IrRh2Co5 (I4/mmm)

This crystal was derived from IrRh2Ni5 (I4/mmm) by replacing Ni by Co.

We optimised the atoms and lattice with plane-wave r2SCAN in VASP, keeping the symmetry. We then ran BEEF-vdW (VASP) on the result. For comparison we relaxed it with PBEsol (VASP) and the machine-learned potential MACE-MPA-0.

Computing times, on virtual CPUs of a shared Intel Xeon server
Method | k-points | One run
r2SCAN (VASP) | 10×10×10 | not given
PBEsol (VASP) | 10×10×10 | not given
BEEF-vdW (VASP) | 10×10×10 | not given
MACE-MPA-0 | n/a | under 1 s on 1 CPU
PBEsol+DMFT (w2dynamics) | 8×8×8 | 16 min on 8 CPUs
One run is the wall time to compute the 8-atom cell from scratch, at fixed geometry with those k-points, plus any analysis of its bands, orbitals and charges, which differs between methods. DMFT's k-points and times are for primitive cells, which can have fewer atoms, and one run covers its bands and all the iterations of its loop.

r2SCAN tends to overstate a metal's moments. BEEF-vdW is a GGA with nonlocal correlation for dispersion forces, fitted with surface chemistry in mind. The density of states is a broadened average over interpolated bands, and can be 20% or more from the value at the Fermi level itself. The spins were started parallel, and another order may lie lower.

Property | r2SCAN | PBEsol | MACE-MPA-0 | BEEF-vdW
Formation energy (eV/atom) | 0.014 | 0.064 | 0.056 | n/a
Spin moment per atom (μB) | 1.58 | 1.04 | n/a | 1.25
Volume per atom (Å³) | 12.44 | 11.75 | 12.49 | n/a
Bulk modulus (GPa) | n/a | n/a | 228 | n/a
Density of states within 0.4 eV of E_F (states/eV per atom) | 0.92 | 1.43 | n/a | 1.41

It has no band gap in r2SCAN, and the states at the Fermi level are mainly Co d and Rh d. Dynamical mean-field theory (PBEsol+DMFT in w2dynamics; U = 7.3 eV and J = 0.88 eV on Co d; U = 4.5 eV and J = 0.67 eV on Rh d) describes the paramagnet at 600 K. Such results depend on U and J. The paramagnet is a metal whose quasiparticles are damped, so its mass enhancement is rough. It has a mass enhancement of 2.2 and unscreened d moments of up to 1.1 μB.

At 0 K, MACE-MPA-0 finds no imaginary vibration in a supercell of 64 atoms.

Tetragonal, I4/mmm (No. 139), with a = 5.274 Å, c = 7.155 Å
Co 2a (0, 0, 0), 8f (1/4, 1/4, 1/4)
Rh 4c (0, 1/2, 0)
Ir 2b (0, 0, 1/2)